Relaxed structures: SrLaAgSSe2

In SrLaAgSSe2, one Se atom in 12 was replaced by As or I. All runs used one cell of 36 atoms, in which the atoms and the lattice relaxed.

SrLaAgSSe2 (Cmcm), relaxed in r2SCAN:
{"group": "Cmcm", "cell": {"a": 4.272, "b": 13.732, "c": 10.85}, "sites": [["Ag", "4c", 0, 0.4779, 0.25], ["La", "4a", 0, 0, 0], ["S", "4c", 0, 0.0851, 0.25], ["Se", "8f", 0, 0.3534, 0.0659], ["Sr", "4c", 0, 0.2574, 0.75]]}

SrLaAgSSe2 (Cmcm), relaxed in PBEsol:
{"group": "Cmcm", "cell": {"a": 4.206, "b": 13.466, "c": 10.696}, "sites": [["Ag", "4c", 0, 0.4768, 0.25], ["La", "4a", 0, 0, 0], ["S", "4c", 0, 0.0841, 0.25], ["Se", "8f", 0, 0.3509, 0.0656], ["Sr", "4c", 0, 0.2578, 0.75]]}

SrLaAgSSe2 (Cmcm), relaxed in r2SCAN+rVV10:
{"group": "Cmcm", "cell": {"a": 4.25, "b": 13.63, "c": 10.771}, "sites": [["Ag", "4c", 0, 0.4771, 0.25], ["La", "4a", 0, 0, 0], ["S", "4c", 0, 0.0852, 0.25], ["Se", "8f", 0, 0.352, 0.065], ["Sr", "4c", 0, 0.2574, 0.75]]}

As substituting for Se in SrLaAgSSe2 (Cmcm), 1 in 12, spin-polarized, relaxed in r2SCAN:
36
Lattice="6.4074 -6.8342 0.0779 -6.4074 -6.8342 0.0779 0 0.1233 -10.8757" pbc="T T T"
La 2.136 -6.713 -10.773
As -4.272 -8.803 -10.223
Se 0.008 -8.726 -10.09
Se 4.263 -8.726 -10.09
Ag -4.272 -7.209 -8.195
Sr -0.015 -3.439 -8.163
Sr -2.12 -10.273 -8.085
Sr 2.136 -10.271 -8.094
Ag -0.007 -7.039 -8.071
Ag 4.279 -7.039 -8.071
S -2.165 -5.611 -8.075
S 2.136 -5.581 -8.06
S 0.029 -12.445 -7.997
Se -4.272 -8.768 -6.068
Se 0.007 -8.766 -6.091
Se 4.264 -8.766 -6.091
La -2.138 -6.764 -5.368
La 2.136 -6.761 -5.35
La 0.003 -13.598 -5.29
Se -4.272 -4.761 -4.625
Se -0.004 -4.757 -4.613
Se 4.275 -4.757 -4.613
S -2.111 -7.943 -2.659
Ag -4.272 -6.497 -2.652
S -0.025 -1.108 -2.737
S 2.136 -7.939 -2.627
Ag 0.005 -6.46 -2.621
Ag 4.266 -6.46 -2.621
Sr -2.146 -3.275 -2.618
Sr 2.136 -3.233 -2.629
Sr 0.01 -10.109 -2.54
Se -4.272 -4.818 -0.627
Se -0.001 -4.793 -0.573
Se 4.272 -4.793 -0.573
La 0.01 -0.019 -0.013
La -2.146 -6.853 0.065

As substituting for Se in SrLaAgSSe2 (Cmcm), 1 in 12, spin-polarized, relaxed in PBEsol:
36
Lattice="6.3072 -6.6979 0.0688 -6.3072 -6.6979 0.0688 0 0.1081 -10.721" pbc="T T T"
La 2.102 -6.593 -10.627
As -4.205 -8.68 -10.096
Se 0.006 -8.603 -9.951
Se 4.199 -8.603 -9.951
Ag -4.205 -7.078 -8.08
Sr -2.088 -10.085 -7.973
Sr 2.102 -10.084 -7.977
Ag -0.004 -6.926 -7.963
Ag 4.209 -6.926 -7.963
S -2.129 -5.524 -7.969
S 2.102 -5.493 -7.953
Sr -0.015 -3.387 -8.042
S 0.026 -12.222 -7.9
Se -4.205 -8.638 -5.989
Se 0.008 -8.635 -6.001
Se 4.197 -8.635 -6.001
La -2.105 -6.638 -5.3
La 2.102 -6.63 -5.281
La 0.003 -13.336 -5.231
Se -4.205 -4.637 -4.579
Se -0.005 -4.633 -4.564
Se 4.209 -4.633 -4.564
S -0.022 -1.075 -2.698
S -2.08 -7.773 -2.629
S 2.102 -7.768 -2.599
Ag -4.205 -6.352 -2.624
Ag 0.005 -6.317 -2.59
Ag 4.2 -6.317 -2.59
Sr -2.112 -3.206 -2.597
Sr 2.102 -3.167 -2.602
Sr 0.01 -9.904 -2.528
Se -4.205 -4.685 -0.627
Se 0.001 -4.659 -0.57
Se 4.204 -4.659 -0.57
La 0.009 -0.018 -0.013
La -2.112 -6.716 0.055

As substituting for Se in SrLaAgSSe2 (Cmcm), 1 in 12, spin-polarized, relaxed in r2SCAN+rVV10:
36
Lattice="6.375 -6.7834 0.0614 -6.375 -6.7834 0.0614 0 0.0969 -10.7986" pbc="T T T"
La 2.125 -6.689 -10.713
As -4.25 -8.78 -10.171
Se 0.008 -8.705 -10.036
Se 4.242 -8.705 -10.036
Ag -4.25 -7.181 -8.149
Sr -0.016 -3.434 -8.093
S 0.028 -12.371 -7.973
Sr -2.109 -10.217 -8.032
Sr 2.125 -10.214 -8.043
Ag -0.006 -7.018 -8.029
Ag 4.256 -7.018 -8.029
S -2.153 -5.588 -8.034
S 2.125 -5.558 -8.019
Se -4.25 -8.737 -6.027
Se 0.007 -8.736 -6.047
Se 4.243 -8.736 -6.047
La 0.003 -13.51 -5.285
La -2.128 -6.727 -5.346
La 2.125 -6.723 -5.328
Se -4.25 -4.717 -4.625
Se -0.004 -4.713 -4.613
Se 4.254 -4.713 -4.613
S -2.1 -7.891 -2.657
Ag -4.25 -6.444 -2.651
S -0.025 -1.107 -2.718
Sr 0.01 -10.039 -2.564
S 2.125 -7.886 -2.626
Ag 0.005 -6.406 -2.619
Ag 4.245 -6.406 -2.619
Sr -2.135 -3.256 -2.625
Sr 2.125 -3.216 -2.635
Se -4.25 -4.763 -0.637
Se -0.001 -4.739 -0.582
Se 4.251 -4.739 -0.582
La -2.135 -6.802 0.048
La 0.01 -0.019 -0.013

I substituting for Se in SrLaAgSSe2 (Cmcm), 1 in 12, relaxed in r2SCAN:
36
Lattice="6.4131 -6.9193 -0.0664 -6.4131 -6.9193 -0.0664 0 -0.1053 -10.8734" pbc="T T T"
I -4.275 -9.223 -10.253
Se -0.04 -9.035 -10.183
Se 4.316 -9.035 -10.183
S 0.006 -12.766 -8.297
Sr 2.138 -10.519 -8.221
Ag 0.015 -7.311 -8.214
Ag 4.26 -7.311 -8.214
S -2.143 -5.846 -8.23
S 2.138 -5.824 -8.227
Ag -4.275 -7.205 -8.144
Sr -2.058 -10.622 -7.938
Sr -0.08 -3.703 -7.872
Se -4.275 -9.019 -6.237
Se 0.016 -9.013 -6.191
Se 4.26 -9.013 -6.191
La -2.141 -6.982 -5.477
La 2.138 -6.988 -5.518
La 0.003 -0.063 -5.411
Se -4.275 -4.952 -4.792
Se -0.012 -4.942 -4.823
Se 4.287 -4.942 -4.823
Sr 2.138 -3.405 -2.993
Sr 0.007 -10.3 -2.931
Sr -2.145 -3.381 -2.864
S -2.142 -8.104 -2.763
S 2.138 -8.121 -2.793
Ag 0.014 -6.665 -2.813
Ag 4.261 -6.665 -2.813
Ag -4.275 -6.638 -2.756
S 0.004 -1.185 -2.696
Se 0.043 -4.873 -0.895
Se 4.233 -4.873 -0.895
Se -4.275 -4.876 -0.803
La -0.107 -13.701 -0.172
La 2.138 -6.949 -0.071
La -2.03 -6.781 -0.106

I substituting for Se in SrLaAgSSe2 (Cmcm), 1 in 12, relaxed in PBEsol:
36
Lattice="6.3091 -6.7886 -0.0518 -6.3091 -6.7886 -0.0518 0 -0.082 -10.7124" pbc="T T T"
I -4.206 -9.049 -10.106
Se -0.048 -8.886 -10.028
Se 4.254 -8.886 -10.028
S 0.007 -12.527 -8.14
Sr 2.103 -10.318 -8.087
Ag 0.012 -7.174 -8.08
Ag 4.194 -7.174 -8.08
S -2.11 -5.739 -8.088
S 2.103 -5.712 -8.101
Ag -4.206 -7.091 -8.023
Sr -2.024 -10.412 -7.85
Sr -0.079 -3.623 -7.798
Se -4.206 -8.874 -6.13
Se 0.018 -8.862 -6.088
Se 4.188 -8.862 -6.088
La -2.106 -6.843 -5.382
La 2.103 -6.838 -5.424
La 0.003 -0.055 -5.33
Se -4.206 -4.817 -4.705
Se -0.016 -4.807 -4.735
Se 4.222 -4.807 -4.735
Sr 2.103 -3.327 -2.919
Sr 0.006 -10.091 -2.841
Ag 0.011 -6.51 -2.754
Ag 4.195 -6.51 -2.754
Sr -2.109 -3.302 -2.79
S -2.107 -7.931 -2.698
S 2.103 -7.943 -2.74
Ag -4.206 -6.489 -2.699
S 0.004 -1.142 -2.646
Se -4.206 -4.739 -0.772
Se 0.048 -4.743 -0.849
Se 4.158 -4.743 -0.849
La -0.097 -13.441 -0.138
La 2.103 -6.826 -0.057
La -2.006 -6.652 -0.086

I substituting for Se in SrLaAgSSe2 (Cmcm), 1 in 12, relaxed in r2SCAN+rVV10:
36
Lattice="6.3811 -6.8647 -0.0558 -6.3811 -6.8647 -0.0558 0 -0.0886 -10.7923" pbc="T T T"
I -4.254 -9.146 -10.182
Se -0.045 -8.974 -10.11
Se 4.3 -8.974 -10.11
S 0.007 -12.653 -8.212
S -2.134 -5.788 -8.156
S 2.127 -5.763 -8.163
Sr 2.127 -10.431 -8.146
Ag 0.015 -7.253 -8.144
Ag 4.239 -7.253 -8.144
Ag -4.254 -7.153 -8.08
Sr -2.048 -10.523 -7.897
Sr -0.079 -3.658 -7.842
Se -4.254 -8.959 -6.178
Se 0.017 -8.95 -6.13
Se 4.237 -8.95 -6.13
La 2.127 -6.92 -5.467
La -2.13 -6.921 -5.426
La 0.003 -0.056 -5.37
Se -0.014 -4.878 -4.78
Se 4.269 -4.878 -4.78
Se -4.254 -4.886 -4.75
Sr 2.127 -3.374 -2.955
Sr 0.006 -10.213 -2.876
S 2.127 -8.053 -2.762
Ag 0.013 -6.597 -2.781
Ag 4.241 -6.597 -2.781
Sr -2.133 -3.348 -2.821
S -2.133 -8.039 -2.726
Ag -4.254 -6.569 -2.723
S 0.006 -1.174 -2.67
Se 0.045 -4.815 -0.86
Se 4.209 -4.815 -0.86
Se -4.254 -4.812 -0.772
La -0.102 -13.592 -0.148
La 2.127 -6.9 -0.061
La -2.025 -6.727 -0.092
